Relaxed structures: MgY2Cu2

Films of MgY2Cu2 with (100) faces were cut to different thicknesses. Each has the bulk's composition, and bare surfaces. The in-plane lattice was held at the bulk's, and all atoms relaxed.

MgY2Cu2 (P4/mbm), relaxed in PBEsol:
{"group": "P4/mbm", "cell": {"a": 7.583, "c": 3.621}, "sites": [["Cu", "4h", 0.1216, 0.3784, 0.5], ["Mg", "2b", 0, 0, 0.5], ["Y", "4g", 0.1702, 0.6702, 0]]}

MgY2Cu2 (P4/mbm), relaxed in r2SCAN+SOC:
{"group": "P4/mbm", "cell": {"a": 7.668, "c": 3.665}, "sites": [["Cu", "4h", 0.1209, 0.3791, 0.5], ["Mg", "2b", 0, 0, 0.5], ["Y", "4g", 0.171, 0.671, 0]]}

The (100) surface of MgY2Cu2 (P4/mbm), 3.8 Å film, relaxed in r2SCAN:
5
Lattice="7.6689 0 0 0 3.6649 0 0 0 15.576" pbc="T T F"
Y 4.924 0 6.496
Cu 2.683 1.832 7.062
Mg 0 1.832 7.788
Cu 4.986 1.832 8.514
Y 2.745 0 9.08

The (100) surface of MgY2Cu2 (P4/mbm), 3.8 Å film, relaxed in PBEsol:
5
Lattice="7.5835 0 0 0 3.6213 0 0 0 15.576" pbc="T T F"
Y 4.873 0 6.515
Cu 2.661 1.811 7.05
Mg 0 1.811 7.788
Cu 4.922 1.811 8.526
Y 2.71 0 9.061

The (100) surface of MgY2Cu2 (P4/mbm), 3.8 Å film, relaxed in r2SCAN+SOC:
5
Lattice="7.6679 0 0 0 3.665 0 0 0 15.576" pbc="T T F"
Y 4.923 0 6.496
Cu 2.683 1.832 7.063
Mg 0 1.832 7.788
Cu 4.985 1.832 8.513
Y 2.745 0 9.08

The (100) surface of MgY2Cu2 (P4/mbm), 7.6 Å film, relaxed in r2SCAN:
10
Lattice="7.6689 0 0 0 3.6649 0 0 0 19.3692" pbc="T T F"
Y 5.03 0 6.59
Cu 2.822 1.832 7.01
Mg 0.142 1.832 7.66
Cu 4.783 1.832 8.649
Y 2.56 0 9.199
Y 6.395 0 10.17
Cu 0.948 1.832 10.72
Mg 3.976 1.832 11.709
Cu 6.657 1.832 12.359
Y 1.196 0 12.779

The (100) surface of MgY2Cu2 (P4/mbm), 7.6 Å film, relaxed in PBEsol:
10
Lattice="7.5835 0 0 0 3.6213 0 0 0 19.3692" pbc="T T F"
Y 4.976 0 6.62
Cu 2.789 1.811 7.024
Mg 0.129 1.811 7.699
Cu 4.737 1.811 8.664
Y 2.535 0 9.192
Y 6.327 0 10.177
Cu 0.945 1.811 10.706
Mg 3.921 1.811 11.67
Cu 6.581 1.811 12.345
Y 1.184 0 12.749

The (100) surface of MgY2Cu2 (P4/mbm), 7.6 Å film, relaxed in r2SCAN+SOC:
10
Lattice="7.6679 0 0 0 3.665 0 0 0 19.3692" pbc="T T F"
Y 5.029 0 6.59
Cu 2.822 1.832 7.011
Mg 0.142 1.832 7.66
Cu 4.782 1.832 8.65
Y 2.56 0 9.199
Y 6.394 0 10.17
Cu 0.948 1.832 10.72
Mg 3.976 1.832 11.71
Cu 6.656 1.832 12.358
Y 1.195 0 12.779

The (100) surface of MgY2Cu2 (P4/mbm), 11.4 Å film, relaxed in r2SCAN:
15
Lattice="7.6689 0 0 0 3.6649 0 0 0 23.1624" pbc="T T F"
Y 4.965 0 6.607
Cu 2.739 1.832 6.985
Mg 0.054 1.832 7.738
Cu 4.765 1.832 8.634
Y 2.521 0 9.155
Y 6.344 0 10.267
Cu 0.914 1.832 10.678
Mg 3.834 1.832 11.581
Cu 6.755 1.832 12.484
Y 1.325 0 12.896
Y 5.147 0 14.007
Cu 2.904 1.832 14.529
Mg 7.615 1.832 15.424
Cu 4.93 1.832 16.177
Y 2.704 0 16.555

The (100) surface of MgY2Cu2 (P4/mbm), 11.4 Å film, relaxed in PBEsol:
15
Lattice="7.5835 0 0 0 3.6213 0 0 0 23.1624" pbc="T T F"
Y 4.912 0 6.649
Cu 2.713 1.811 7.019
Mg 0.047 1.811 7.775
Cu 4.714 1.811 8.668
Y 2.495 0 9.17
Y 6.281 0 10.275
Cu 0.912 1.811 10.688
Mg 3.792 1.811 11.581
Cu 6.672 1.811 12.474
Y 1.303 0 12.887
Y 5.089 0 13.992
Cu 2.869 1.811 14.494
Mg 7.536 1.811 15.388
Cu 4.87 1.811 16.143
Y 2.672 0 16.514

The (100) surface of MgY2Cu2 (P4/mbm), 11.4 Å film, relaxed in r2SCAN+SOC:
15
Lattice="7.6679 0 0 0 3.665 0 0 0 23.1624" pbc="T T F"
Y 4.964 0 6.607
Cu 2.739 1.832 6.986
Mg 0.054 1.832 7.739
Cu 4.764 1.832 8.634
Y 2.521 0 9.156
Y 6.343 0 10.267
Cu 0.913 1.832 10.678
Mg 3.834 1.832 11.581
Cu 6.755 1.832 12.484
Y 1.325 0 12.895
Y 5.147 0 14.007
Cu 2.904 1.832 14.529
Mg 7.614 1.832 15.424
Cu 4.929 1.832 16.177
Y 2.704 0 16.555
